Relaxed structures: WTi4C5

The amount of Ag in WTi4C5 was varied, by putting it in place of one Ti atom (site 2 of 2) in cells of 30 and 10 atoms. In each cell the atoms and the lattice relaxed.

Ag substituting for Ti (site 2 of 2) in WTi4C5 (R-3m), 8.33% Ag, relaxed in PBEsol (VASP):
30
Lattice="0 -5.2915 0.0001 4.5829 -2.6458 0 0 1.7636 12.4819" pbc="T T T"
C 0 -5.196 0.047
C 2.973 -5.34 0.05
C 1.61 -2.694 0.05
Ti 0 -3.517 1.254
Ti 3.063 -3.533 1.254
Ti 1.519 -0.887 1.254
C 1.526 -4.41 2.52
C 0 -1.763 2.474
C 3.056 -1.764 2.52
Ti 3.045 -5.298 3.746
Ti 1.538 -2.652 3.746
Ti 0 0.012 3.734
C 0 -3.525 4.981
C 3.056 -3.529 4.98
C 1.527 -0.883 4.98
W 1.52 -4.415 6.231
W 0 -1.751 6.22
W 3.063 -1.769 6.231
C 3.056 -5.291 7.474
C 1.527 -2.646 7.474
C 0 -0.001 7.507
Ti 0 -3.544 8.75
Ti 3.07 -3.52 8.752
Ti 1.513 -0.875 8.752
C 1.597 -4.37 9.921
C 0 -1.844 9.921
C 2.986 -1.724 9.921
Ti 3.055 -5.292 11.251
Ti 1.528 -2.647 11.251
Ag 0 -0.001 11.26

Ag substituting for Ti (site 2 of 2) in WTi4C5 (R-3m), 25% Ag, relaxed in PBEsol (VASP) (doubtful):
10
Lattice="-1.5469 2.6794 0 -3.0939 0 0 1.5469 -0.8931 12.4158" pbc="T T T"
C 0 0 0.162
Ti -3.094 1.786 1.231
C -1.547 0.893 2.51
Ti 0 0 3.722
C -3.094 1.786 4.952
W -1.547 0.893 6.194
C 0 0 7.422
Ti -3.094 1.786 8.708
C -1.547 0.893 9.785
Ag 0 0 11.185

Ag substituting for Ti (site 2 of 2) in WTi4C5 (R-3m), 25% Ag, relaxed in r2SCAN (VASP):
10
Lattice="-1.5571 2.697 0 -3.1142 0 0 1.5571 -0.899 12.5975" pbc="T T T"
C 0 0 0.207
Ti -3.114 1.798 1.247
C -1.557 0.899 2.575
Ti 0 0 3.772
C -3.114 1.798 5.036
W -1.557 0.899 6.28
C 0 0 7.499
Ti -3.114 1.798 8.839
C -1.557 0.899 9.884
Ag 0 0 11.35
